Trigonal Mg3Zn5CdSe9 from first principles

Mg3Zn5CdSe9 was derived from MgCd2S3 (P3m1; itself made from CdS by substitution) by replacing S by Se, then replacing 83.3% of the Cd by Zn in an ordered pattern.

Method
r2SCAN: meta-GGA DFT (VASP), gave the structure
HSE06@PBE: hybrid DFT (GPAW), at the r2SCAN geometry
PBEsol: plane-wave DFT (VASP), relaxed for itself

Computing times, on virtual CPUs of a shared Intel Xeon server
Method | k-points | One run
r2SCAN (VASP) | 4×4×2 | not given
PBEsol (VASP) | 4×4×2 | not given
HSE06@PBE (GPAW) | 2×2×1 | 97 s on 4 CPUs
One run is the wall time to compute the 18-atom cell from scratch, at fixed geometry with those k-points, plus any analysis of its bands, orbitals and charges, which differs between methods.

Structure
The crystal is trigonal (P31m). Its primitive cell in extended XYZ format, in Å:
18
Lattice="0 -7.1108 0 6.1581 3.5554 0 0 0 10.0649" pbc="T T T"
Mg 0.024 0.014 10.047
Mg 4.105 -0.028 10.047
Mg 2.029 -3.541 10.047
Se 6.15 3.551 7.469
Se 4.105 0.01 7.469
Se 2.061 -3.56 7.469
Se 0.114 -2.436 4.238
Se 4.105 -2.239 4.238
Se 1.939 1.119 4.238
Se 4.105 2.37 0.758
Se 2.053 -1.185 0.931
Se 0 -4.741 0.931
Zn 0.018 -2.381 6.689
Zn 4.105 -2.35 6.689
Zn 2.035 1.175 6.689
Zn 2.053 -1.185 3.396
Zn 0 -4.741 3.396
Cd 4.105 2.37 3.39

Stability
At 0 K, the machine-learned potential PET-MAD-S 1.6 finds no imaginary vibration in a supercell of 72 atoms.

Properties
Property | Method and value
Band gap (eV) | r2SCAN gives 1.96, HSE06@PBE gives 2.37, PBEsol gives 1.32
Formation energy (eV/atom) | r2SCAN gives −1.030, PBEsol gives −0.823
Volume per atom (Å³) | r2SCAN gives 24.49, PBEsol gives 24.21
Harmonic-mean electron mass (m_e) | r2SCAN gives 0.144, PBEsol gives 0.109

In r2SCAN the gap is direct in this ordered cell; the valence edge is mainly Se p; the conduction edge is mainly Zn s and Se s.